Relaxed structures: ScHf2Cu9

In ScHf2Cu9, one Cu atom in 27 (site 3 of 3) was replaced by Pd, Ag or Au. All runs used one cell of 36 atoms, in which the atoms and the lattice relaxed.

ScHf2Cu9 (C2/m), relaxed in r2SCAN:
{"group": "C2/m", "cell": {"a": 8.5, "b": 4.905, "c": 8.57, "beta": 109.32}, "sites": [["Cu", "2d", 0, 0.5, 0.5], ["Cu", "4i", 0.0851, 0.5, 0.2514], ["Cu", "4i", 0.167, 0.5, 0.0008], ["Cu", "8j", 0.1668, 0.2482, 0.7486], ["Hf", "4i", 0.1393, 0, 0.4179], ["Sc", "2a", 0, 0, 0]]}

ScHf2Cu9 (C2/m), relaxed in PBEsol:
{"group": "C2/m", "cell": {"a": 8.444, "b": 4.873, "c": 8.541, "beta": 109.25}, "sites": [["Cu", "2d", 0, 0.5, 0.5], ["Cu", "4i", 0.0849, 0.5, 0.2514], ["Cu", "4i", 0.167, 0.5, 0.001], ["Cu", "8j", 0.1668, 0.2484, 0.7486], ["Hf", "4i", 0.1394, 0, 0.418], ["Sc", "2a", 0, 0, 0]]}

Pd substituting for Cu (site 3 of 3) in ScHf2Cu9 (C2/m), 1 in 27, relaxed in r2SCAN:
36
Lattice="0.0363 -8.4972 -0.003 -7.4133 4.2801 0.0061 2.4761 -1.4296 -8.112" pbc="T T T"
Sc 0.014 -5.681 -8.098
Cu 2.474 -4.273 -8.093
Cu -2.439 -4.223 -8.09
Cu -4.911 -2.805 -8.107
Cu 0.01 -2.842 -8.11
Sc -2.451 -1.389 -8.095
Cu 0.068 -0.039 -8.095
Cu -2.526 1.459 -8.098
Cu 1.259 -7.794 -6.068
Cu -2.446 -5.643 -6.058
Cu -3.673 -3.536 -6.067
Cu -1.223 -3.547 -6.069
Cu 1.262 -3.548 -6.07
Cu -4.917 -1.384 -6.066
Cu 0.002 -1.41 -6.065
Cu -3.713 0.723 -6.055
Cu -1.219 0.704 -6.121
Hf 0.047 -5.644 -4.728
Hf -2.466 -1.436 -4.725
Hf -4.966 2.867 -4.704
Cu -4.913 -2.804 -4.06
Cu 0.008 -2.84 -4.063
Cu -2.385 1.377 -4.095
Hf -2.441 -4.273 -3.382
Hf -4.897 0.033 -3.379
Hf -0.003 0.002 -3.416
Pd -3.73 2.154 -2.067
Cu -1.138 -6.394 -2.05
Cu 0.021 -4.259 -2.046
Cu -4.98 -4.189 -2.026
Cu -6.144 -2.057 -2.033
Cu -3.678 -2.106 -2.043
Cu -1.254 -2.148 -2.036
Cu -2.409 -0.034 -2.047
Cu -6.239 2.19 -2.022
Sc -7.405 4.276 0.004

Pd substituting for Cu (site 3 of 3) in ScHf2Cu9 (C2/m), 1 in 27, relaxed in PBEsol:
36
Lattice="0.0387 -8.4441 -0.0027 -7.3708 4.2555 0.0054 2.4614 -1.4211 -8.0829" pbc="T T T"
Sc 0.012 -5.648 -8.074
Cu -2.425 -4.193 -8.06
Cu 2.458 -4.248 -8.063
Sc -2.435 -1.375 -8.071
Cu 0.067 -0.039 -8.064
Cu -2.513 1.451 -8.07
Cu -1.214 0.701 -6.098
Cu 1.254 -7.745 -6.044
Cu -2.429 -5.607 -6.037
Cu -3.652 -3.512 -6.046
Cu -1.216 -3.523 -6.046
Cu 1.254 -3.525 -6.049
Cu -4.889 -1.374 -6.043
Cu 0.002 -1.402 -6.041
Cu -3.69 0.718 -6.035
Hf 0.046 -5.609 -4.709
Hf -2.452 -1.424 -4.706
Hf -4.931 2.847 -4.688
Cu -2.375 1.371 -4.078
Cu -4.883 -2.786 -4.045
Cu 0.01 -2.823 -4.048
Hf -2.429 -4.244 -3.368
Hf -4.872 0.037 -3.365
Hf 0.001 0 -3.406
Pd -3.705 2.139 -2.056
Cu -1.13 -6.355 -2.043
Cu -4.947 -4.163 -2.019
Cu 0.021 -4.232 -2.039
Cu -3.657 -2.091 -2.036
Cu -1.245 -2.135 -2.029
Cu -6.106 -2.043 -2.026
Cu -2.394 -0.033 -2.04
Cu -6.2 2.177 -2.016
Cu -7.342 -1.364 0.004
Cu -2.452 -1.404 0.001
Sc -7.364 4.252 0

Ag substituting for Cu (site 3 of 3) in ScHf2Cu9 (C2/m), 1 in 27, relaxed in r2SCAN:
36
Lattice="0.0431 -8.5224 0.0029 -7.4453 4.2985 -0.0057 2.477 -1.4301 -8.102" pbc="T T T"
Sc 0.027 -5.672 -8.074
Cu -2.448 -4.237 -8.088
Sc -2.476 -1.411 -8.077
Cu 0.103 -0.06 -8.065
Cu -4.957 0.015 -8.091
Cu -2.588 1.494 -8.069
Cu 1.246 -3.572 -6.067
Cu -3.686 -3.516 -6.07
Cu -1.239 -3.534 -6.056
Cu -4.961 -1.384 -6.059
Cu -3.746 0.725 -6.05
Cu -1.233 0.712 -6.133
Cu 1.27 -7.821 -6.039
Cu -2.458 -5.641 -6.047
Cu 0.005 -1.413 -6.042
Hf -0.018 -5.702 -4.715
Hf -2.473 -1.357 -4.717
Hf -4.956 2.861 -4.741
Cu -4.928 -2.814 -4.054
Cu 0.016 -2.847 -4.051
Cu -2.431 1.404 -4.095
Hf -2.437 -4.175 -3.433
Hf -5.005 -0.026 -3.436
Hf 0.042 -0.025 -3.412
Cu -1.128 -6.415 -2.072
Cu -2.41 -0.039 -2.075
Cu 0.012 -4.277 -2.04
Cu -4.979 -4.2 -2.03
Cu -6.167 -2.07 -2.029
Cu -3.692 -2.096 -2.043
Cu -1.248 -2.146 -2.026
Cu -6.254 2.188 -2.033
Ag -3.729 2.153 -1.994
Cu 0.017 -5.678 -0.004
Cu -2.476 -1.4 -0.007
Sc -0.001 0.001 -0.013

Ag substituting for Cu (site 3 of 3) in ScHf2Cu9 (C2/m), 1 in 27, relaxed in PBEsol:
36
Lattice="0.0413 -8.4662 0.0022 -7.3939 4.2689 -0.0043 2.461 -1.4209 -8.0791" pbc="T T T"
Sc 0.024 -5.64 -8.056
Cu 2.47 -4.255 -8.06
Cu -2.433 -4.209 -8.063
Sc -2.456 -1.398 -8.058
Cu 0.1 -0.058 -8.044
Cu -2.567 1.482 -8.049
Cu -3.662 -3.495 -6.052
Cu 1.237 -3.547 -6.05
Cu -1.225 0.708 -6.115
Cu 1.26 -7.769 -6.023
Cu -2.441 -5.607 -6.03
Cu -1.229 -3.511 -6.039
Cu -4.926 -1.377 -6.042
Cu 0.006 -1.404 -6.025
Cu -3.717 0.72 -6.032
Hf -0.013 -5.662 -4.702
Hf -2.456 -1.356 -4.705
Hf -4.921 2.841 -4.724
Cu -2.411 1.392 -4.083
Cu -4.895 -2.796 -4.041
Cu 0.015 -2.829 -4.039
Hf -2.423 -4.153 -3.419
Hf -4.967 -0.023 -3.421
Hf 0.041 -0.023 -3.403
Cu -1.123 -6.373 -2.065
Cu -2.395 -0.038 -2.067
Cu -4.946 -4.173 -2.023
Cu 0.013 -4.247 -2.033
Cu -6.125 -2.057 -2.022
Cu -3.668 -2.085 -2.035
Cu -1.239 -2.133 -2.02
Ag -3.702 2.138 -1.993
Cu -6.212 2.173 -2.026
Cu 0.018 -5.64 -0.004
Cu -2.46 -1.393 -0.006
Sc -0.002 0.001 -0.013

Au substituting for Cu (site 3 of 3) in ScHf2Cu9 (C2/m), 1 in 27, relaxed in r2SCAN:
36
Lattice="0.0525 -8.5165 -0.0013 -7.4542 4.3037 0.0027 2.487 -1.4359 -8.109" pbc="T T T"
Sc 0.031 -5.688 -8.096
Cu 2.494 -4.29 -8.089
Cu -2.439 -4.228 -8.088
Sc -2.461 -1.396 -8.095
Cu 0.104 -0.06 -8.073
Cu -2.584 1.492 -8.069
Cu 1.28 -7.814 -6.054
Cu 1.263 -3.564 -6.07
Cu -3.683 -3.525 -6.069
Cu -1.229 -3.54 -6.062
Cu -4.951 -1.378 -6.061
Cu 0.005 -1.414 -6.053
Cu -1.229 0.71 -6.129
Cu -2.449 -5.641 -6.046
Cu -3.741 0.729 -6.045
Hf 0.023 -5.677 -4.732
Hf -2.474 -1.394 -4.73
Hf -4.98 2.875 -4.725
Cu -4.926 -2.806 -4.057
Cu 0.02 -2.848 -4.058
Cu -2.403 1.388 -4.096
Hf -2.436 -4.22 -3.411
Hf -4.965 0.007 -3.409
Hf 0.026 -0.015 -3.422
Cu -1.113 -6.415 -2.064
Cu -2.402 -0.042 -2.062
Cu 0.025 -4.273 -2.048
Cu -5 -4.181 -2.024
Cu -1.253 -2.155 -2.031
Cu -6.162 -2.05 -2.03
Cu -3.689 -2.098 -2.046
Cu -6.281 2.208 -2.022
Au -3.744 2.161 -2.015
Cu 0.035 -5.668 -0.002
Cu -2.476 -1.409 -0.001
Sc 0.002 -0.001 -0.016

Au substituting for Cu (site 3 of 3) in ScHf2Cu9 (C2/m), 1 in 27, relaxed in PBEsol:
36
Lattice="0.0494 -8.4622 -0.0016 -7.4026 4.2739 0.0032 2.4702 -1.4262 -8.0841" pbc="T T T"
Sc 0.028 -5.653 -8.073
Cu 2.475 -4.261 -8.063
Cu -2.426 -4.201 -8.061
Sc -2.443 -1.386 -8.072
Cu 0.101 -0.058 -8.047
Cu -2.564 1.48 -8.048
Cu 1.253 -3.541 -6.051
Cu -1.222 0.705 -6.11
Cu 1.27 -7.764 -6.035
Cu -2.433 -5.608 -6.029
Cu -3.66 -3.503 -6.05
Cu -1.221 -3.518 -6.043
Cu -4.917 -1.372 -6.042
Cu 0.006 -1.406 -6.033
Cu -3.713 0.722 -6.028
Hf 0.022 -5.641 -4.716
Hf -2.457 -1.386 -4.715
Hf -4.941 2.853 -4.706
Cu -2.388 1.379 -4.082
Cu -4.893 -2.789 -4.043
Cu 0.018 -2.83 -4.045
Hf -2.424 -4.192 -3.401
Hf -4.935 0.007 -3.399
Hf 0.028 -0.016 -3.414
Cu -1.108 -6.375 -2.057
Cu -2.387 -0.041 -2.055
Cu -4.965 -4.156 -2.017
Cu 0.023 -4.244 -2.04
Cu -3.666 -2.086 -2.039
Cu -1.244 -2.142 -2.025
Cu -6.121 -2.04 -2.024
Au -3.715 2.145 -2.01
Cu -6.237 2.19 -2.016
Cu 0.033 -5.632 -0.003
Cu -2.459 -1.401 -0.002
Sc 0 0 -0.015
